Relaxed structures: ScAlN2

In ScAlN2, every Al atom was replaced by Ga, Y or In. Each began in the structure of ScAlN2, and the atoms and the lattice relaxed within its symmetry.

ScAlN2 (P4mm), relaxed in HSE06:
{"group": "P4mm", "cell": {"a": 3.06, "c": 12.707}, "sites": [["Al", "1a", 0, 0, 0.6743], ["Al", "1b", 0.5, 0.5, 0.1622], ["Al", "1b", 0.5, 0.5, 0.8298], ["N", "1a", 0, 0, 0.1621], ["N", "1a", 0, 0, 0.5123], ["N", "1a", 0, 0, 0.8256], ["N", "1b", 0.5, 0.5, 0.3265], ["N", "1b", 0.5, 0.5, 0.678], ["N", "1b", 0.5, 0.5, 0.9948], ["Sc", "1a", 0, 0, 0.3294], ["Sc", "1a", 0, 0, 0.9939], ["Sc", "1b", 0.5, 0.5, 0.5111]]}

ScAlN2 (P4mm), relaxed in PBEsol:
{"group": "P4mm", "cell": {"a": 3.055, "c": 12.707}, "sites": [["Al", "1a", 0, 0, 0.6733], ["Al", "1b", 0.5, 0.5, 0.1627], ["Al", "1b", 0.5, 0.5, 0.8302], ["N", "1a", 0, 0, 0.1626], ["N", "1a", 0, 0, 0.5111], ["N", "1a", 0, 0, 0.8257], ["N", "1b", 0.5, 0.5, 0.3274], ["N", "1b", 0.5, 0.5, 0.6774], ["N", "1b", 0.5, 0.5, 0.9953], ["Sc", "1a", 0, 0, 0.3303], ["Sc", "1a", 0, 0, 0.9941], ["Sc", "1b", 0.5, 0.5, 0.51]]}

ScGaN2 (P4mm), unstable to distortion according to a learned potential, relaxed in HSE06:
{"group": "P4mm", "cell": {"a": 3.115, "c": 12.89}, "sites": [["Ga", "1a", 0, 0, 0.6718], ["Ga", "1b", 0.5, 0.5, 0.1642], ["Ga", "1b", 0.5, 0.5, 0.8301], ["N", "1a", 0, 0, 0.1633], ["N", "1a", 0, 0, 0.5072], ["N", "1a", 0, 0, 0.8265], ["N", "1b", 0.5, 0.5, 0.3308], ["N", "1b", 0.5, 0.5, 0.6755], ["N", "1b", 0.5, 0.5, 0.9962], ["Sc", "1a", 0, 0, 0.3301], ["Sc", "1a", 0, 0, 0.995], ["Sc", "1b", 0.5, 0.5, 0.5093]]}

ScGaN2 (P4mm), unstable to distortion according to a learned potential, relaxed in PBEsol:
{"group": "P4mm", "cell": {"a": 3.109, "c": 12.887}, "sites": [["Ga", "1a", 0, 0, 0.6708], ["Ga", "1b", 0.5, 0.5, 0.1646], ["Ga", "1b", 0.5, 0.5, 0.8305], ["N", "1a", 0, 0, 0.1636], ["N", "1a", 0, 0, 0.506], ["N", "1a", 0, 0, 0.8263], ["N", "1b", 0.5, 0.5, 0.332], ["N", "1b", 0.5, 0.5, 0.6751], ["N", "1b", 0.5, 0.5, 0.9966], ["Sc", "1a", 0, 0, 0.3309], ["Sc", "1a", 0, 0, 0.995], ["Sc", "1b", 0.5, 0.5, 0.5085]]}

ScGaN2 (P4mm), unstable to distortion according to a learned potential, relaxed in r2SCAN:
{"group": "P4mm", "cell": {"a": 3.123, "c": 12.911}, "sites": [["Ga", "1a", 0, 0, 0.6716], ["Ga", "1b", 0.5, 0.5, 0.1642], ["Ga", "1b", 0.5, 0.5, 0.8302], ["N", "1a", 0, 0, 0.1633], ["N", "1a", 0, 0, 0.5072], ["N", "1a", 0, 0, 0.8262], ["N", "1b", 0.5, 0.5, 0.3309], ["N", "1b", 0.5, 0.5, 0.6757], ["N", "1b", 0.5, 0.5, 0.9962], ["Sc", "1a", 0, 0, 0.3303], ["Sc", "1a", 0, 0, 0.9948], ["Sc", "1b", 0.5, 0.5, 0.5093]]}

ScYN2 (P4mm), relaxed in PBEsol:
{"group": "P4mm", "cell": {"a": 3.319, "c": 13.98}, "sites": [["N", "1a", 0, 0, 0.1696], ["N", "1a", 0, 0, 0.4913], ["N", "1a", 0, 0, 0.8402], ["N", "1b", 0.5, 0.5, 0.0029], ["N", "1b", 0.5, 0.5, 0.3392], ["N", "1b", 0.5, 0.5, 0.6572], ["Sc", "1a", 0, 0, 0.0031], ["Sc", "1a", 0, 0, 0.3376], ["Sc", "1b", 0.5, 0.5, 0.4926], ["Y", "1a", 0, 0, 0.6588], ["Y", "1b", 0.5, 0.5, 0.1701], ["Y", "1b", 0.5, 0.5, 0.8372]]}

ScYN2 (P4mm), relaxed in r2SCAN:
{"group": "P4mm", "cell": {"a": 3.345, "c": 14.084}, "sites": [["N", "1a", 0, 0, 0.1695], ["N", "1a", 0, 0, 0.491], ["N", "1a", 0, 0, 0.8402], ["N", "1b", 0.5, 0.5, 0.003], ["N", "1b", 0.5, 0.5, 0.3394], ["N", "1b", 0.5, 0.5, 0.6568], ["Sc", "1a", 0, 0, 0.0033], ["Sc", "1a", 0, 0, 0.3378], ["Sc", "1b", 0.5, 0.5, 0.4923], ["Y", "1a", 0, 0, 0.6586], ["Y", "1b", 0.5, 0.5, 0.1702], ["Y", "1b", 0.5, 0.5, 0.8376]]}

ScInN2 (P4mm), relaxed in PBEsol:
{"group": "P4mm", "cell": {"a": 3.222, "c": 13.734}, "sites": [["In", "1a", 0, 0, 0.6636], ["In", "1b", 0.5, 0.5, 0.1691], ["In", "1b", 0.5, 0.5, 0.8337], ["N", "1a", 0, 0, 0.1682], ["N", "1a", 0, 0, 0.4935], ["N", "1a", 0, 0, 0.8347], ["N", "1b", 0.5, 0.5, 0.0016], ["N", "1b", 0.5, 0.5, 0.3386], ["N", "1b", 0.5, 0.5, 0.6633], ["Sc", "1a", 0, 0, 0.0017], ["Sc", "1a", 0, 0, 0.3349], ["Sc", "1b", 0.5, 0.5, 0.4971]]}

ScGaN2 (P4mm), held on the lattice of ScAlN2, relaxed in HSE06:
{"group": "P4mm", "cell": {"a": 3.06, "c": 12.707}, "sites": [["Ga", "1a", 0, 0, 0.6711], ["Ga", "1b", 0.5, 0.5, 0.1643], ["Ga", "1b", 0.5, 0.5, 0.8308], ["N", "1a", 0, 0, 0.1635], ["N", "1a", 0, 0, 0.5064], ["N", "1a", 0, 0, 0.8267], ["N", "1b", 0.5, 0.5, 0.3312], ["N", "1b", 0.5, 0.5, 0.6751], ["N", "1b", 0.5, 0.5, 0.9967], ["Sc", "1a", 0, 0, 0.3306], ["Sc", "1a", 0, 0, 0.9952], ["Sc", "1b", 0.5, 0.5, 0.5084]]}

ScGaN2 (P4mm), held on the lattice of ScAlN2, relaxed in PBEsol:
{"group": "P4mm", "cell": {"a": 3.055, "c": 12.707}, "sites": [["Ga", "1a", 0, 0, 0.6702], ["Ga", "1b", 0.5, 0.5, 0.1647], ["Ga", "1b", 0.5, 0.5, 0.8312], ["N", "1a", 0, 0, 0.1638], ["N", "1a", 0, 0, 0.5054], ["N", "1a", 0, 0, 0.8266], ["N", "1b", 0.5, 0.5, 0.3322], ["N", "1b", 0.5, 0.5, 0.6749], ["N", "1b", 0.5, 0.5, 0.997], ["Sc", "1a", 0, 0, 0.3312], ["Sc", "1a", 0, 0, 0.9951], ["Sc", "1b", 0.5, 0.5, 0.5078]]}

ScGaN2 (P4mm), held on the lattice of ScAlN2, relaxed in r2SCAN:
{"group": "P4mm", "cell": {"a": 3.068, "c": 12.729}, "sites": [["Ga", "1a", 0, 0, 0.6709], ["Ga", "1b", 0.5, 0.5, 0.1643], ["Ga", "1b", 0.5, 0.5, 0.8309], ["N", "1a", 0, 0, 0.1635], ["N", "1a", 0, 0, 0.5065], ["N", "1a", 0, 0, 0.8264], ["N", "1b", 0.5, 0.5, 0.3312], ["N", "1b", 0.5, 0.5, 0.6753], ["N", "1b", 0.5, 0.5, 0.9967], ["Sc", "1a", 0, 0, 0.3308], ["Sc", "1a", 0, 0, 0.995], ["Sc", "1b", 0.5, 0.5, 0.5084]]}
